Relaxed structures: Ta7NbC8

One point defect at a time was put into Ta7NbC8: C vacancy (site 1 of 4); C vacancy (site 3 of 4); Ta vacancy (site 1 of 4). The perfect cell has 32 atoms. Its lattice was held, and the atoms relaxed.

A neutral C vacancy (site 1 of 4) in Ta7NbC8 (C2/m), 32-atom cell, relaxed in PBE:
31
Lattice="0 6.3263 0 0.4832 3.1632 -5.4619 -10.3873 -1.5816 0.0002" pbc="T T T"
C -6.044 4.743 -5.118
C -6.038 7.909 -5.117
Ta -2.213 4.771 -4.796
Ta -2.207 7.877 -4.797
C -8.701 6.327 -4.451
C -8.697 3.16 -4.448
Ta -4.817 3.165 -4.091
Ta -4.81 6.331 -4.078
C -0.979 6.326 -3.767
Ta -7.522 1.58 -3.413
Ta -7.518 4.741 -3.425
C -3.616 1.584 -3.071
C -3.613 4.744 -3.068
Nb -10.115 3.198 -2.709
Nb -10.108 6.296 -2.71
C -6.281 3.162 -2.392
C -6.277 6.328 -2.391
Ta -2.383 6.326 -2.05
Ta -2.449 3.163 -2.008
C -8.937 1.583 -1.698
C -8.961 4.744 -1.7
Ta -5.047 1.57 -1.377
Ta -5.055 4.761 -1.374
C -1.215 1.581 -1.014
C -1.215 4.745 -1.015
Ta -7.748 0.011 -0.676
Ta -7.737 3.147 -0.678
C -3.856 -0.001 -0.34
C -3.831 3.164 -0.337
Ta -0.023 3.164 -0.002
Ta -10.347 4.744 -0.047

A neutral C vacancy (site 3 of 4) in Ta7NbC8 (C2/m), 32-atom cell, relaxed in PBE:
31
Lattice="0 6.3263 0 0.4832 3.1632 -5.4619 -10.3873 -1.5816 0.0002" pbc="T T T"
C -6.039 4.744 -5.119
C -6.039 7.909 -5.119
Ta -2.204 4.755 -4.768
Ta -2.193 7.893 -4.768
C -8.679 3.162 -4.448
C -8.65 6.327 -4.445
Ta -4.804 3.164 -4.128
Ta -4.855 6.326 -4.093
C -0.979 3.164 -3.766
C -0.983 6.326 -3.766
Ta -7.52 1.552 -3.432
Ta -7.525 4.771 -3.43
C -3.633 1.583 -3.072
C -3.629 4.742 -3.069
Nb -10.119 0.005 -2.711
Nb -10.124 3.164 -2.73
C -6.282 6.326 -2.39
Ta -2.42 3.162 -2.052
Ta -2.428 6.323 -2.065
C -8.918 1.585 -1.696
C -8.914 4.743 -1.693
Ta -5.043 1.556 -1.349
Ta -5.047 4.774 -1.347
C -1.21 1.583 -1.015
C -1.216 4.744 -1.016
Ta -7.708 0 -0.685
Ta -7.755 3.163 -0.655
C -3.904 -0.001 -0.345
C -3.875 3.164 -0.343
Ta -10.378 -1.564 -0.01
Ta -10.366 1.569 -0.011

A neutral Ta vacancy (site 1 of 4) in Ta7NbC8 (C2/m), 32-atom cell, relaxed in PBE:
31
Lattice="0 6.3263 0 0.4832 3.1632 -5.4619 -10.3873 -1.5816 0.0002" pbc="T T T"
Ta -9.813 7.911 -5.458
C -6.031 4.736 -5.12
C -6.035 7.915 -5.124
Ta -2.171 4.741 -4.776
Ta -2.171 7.911 -4.777
C -8.698 3.171 -4.445
C -8.695 6.319 -4.443
Ta -4.779 3.164 -4.051
Ta -4.921 6.323 -4.103
C -0.954 3.163 -3.796
C -0.986 6.326 -3.764
Ta -7.496 1.589 -3.394
Ta -7.552 4.74 -3.412
C -3.643 1.552 -3.092
C -3.642 4.777 -3.092
Nb 0.181 1.619 -2.717
Nb 0.155 4.708 -2.72
C -6.265 3.166 -2.39
C -6.274 6.324 -2.38
Ta -2.409 6.326 -2.049
C -8.944 1.579 -1.696
C -8.933 4.747 -1.704
Ta -4.987 1.615 -1.38
Ta -5.012 4.712 -1.383
C -1.196 1.548 -0.997
C -1.195 4.775 -0.998
Ta -7.672 0.007 -0.681
Ta -7.726 3.152 -0.699
C -3.858 0 -0.342
C -3.894 3.164 -0.306
Ta -0.057 3.163 -0.047
